Trigonal Sn2VS3Te3 from first principles

This crystal was modelled from Hf2ZrS3Te3 (P3m1; itself made from HfS2 by substitution) by replacing Hf by Sn, then replacing Zr by V.

We optimised the atoms and lattice with plane-wave r2SCAN+rVV10 in VASP, keeping the symmetry. We then ran the hybrid HSE12 (VASP) and PBEsol+SOC (VASP) on the result. For comparison we relaxed it with rev-vdW-DF2 (VASP).

Computing times, on virtual CPUs of a shared AMD EPYC server
Method | k-points | One run
r2SCAN+rVV10 (VASP) | 9×9×2 | not given
rev-vdW-DF2 (VASP) | 9×9×2 | not given
PBEsol+SOC (VASP) | 9×9×2 | not given
mBEEF (VASP) | 9×9×2 | not given
SCAN (VASP) | 9×9×2 | not given
HSE12 (VASP) | 5×5×1 | not given
PBEsol+DMFT (w2dynamics) | 10×10×2 | 7.6 min on 8 CPUs
One run is the wall time to compute the 9-atom cell from scratch, at fixed geometry with those k-points, plus any analysis of its bands, orbitals and charges, which differs between methods. DMFT's k-points and times are for primitive cells, which can have fewer atoms, and one run covers its bands and all the iterations of its loop.

r2SCAN+rVV10 tends to overstate a metal's moments. The formation energy's elemental references include the S8 molecule. HSE12 is a refit of the screened hybrid HSE06, with more exact exchange. The density of states is a broadened average over interpolated bands, and can be 20% or more from the value at the Fermi level itself. The spins were started parallel, and another order may lie lower.

The crystal is trigonal (P3m1). Its primitive cell in fractional coordinates:
a, b, c = 3.773, 3.773, 18.973 Å; α, β, γ = 90°, 90°, 120°
S 0.6667 0.3333 0.2423
S 0.3333 0.6667 0.0882
S 0.3333 0.6667 0.3932
V 0 0 0.0377
Te 0.6667 0.3333 0.5599
Te 0.6667 0.3333 0.9417
Te 0.3333 0.6667 0.76
Sn 0 0 0.317
Sn 0 0 0.66

Property | r2SCAN+rVV10 | HSE12 | rev-vdW-DF2 | PBEsol+SOC
Formation energy (eV/atom) | −0.420 | n/a | −0.345 | n/a
Spin moment per atom (μB) | 0.15 | 0.26 | 0.15 | 0.15
Volume per atom (Å³) | 25.99 | n/a | 25.22 | n/a
Density of states at E_F (states/eV per atom) | 0.47 | n/a | 0.64 | 0.60

It has no band gap in r2SCAN+rVV10, and the states at the Fermi level are mainly V d and Te p. The hybrid HSE06 in the program VASP has no result, as it failed a test of convergence. Dynamical mean-field theory (PBEsol+DMFT in w2dynamics; U = 4.9 eV and J = 0.64 eV on V d; a static U of 3 eV on S p and 2 eV on Te p) describes the paramagnet at 600 K. Such results depend on U and J, and some true Mott insulators stay metals. The paramagnet is a metal whose quasiparticles are damped, so its mass enhancement is rough. It has a mass enhancement of 2.5 and unscreened d moments of up to 1.7 μB.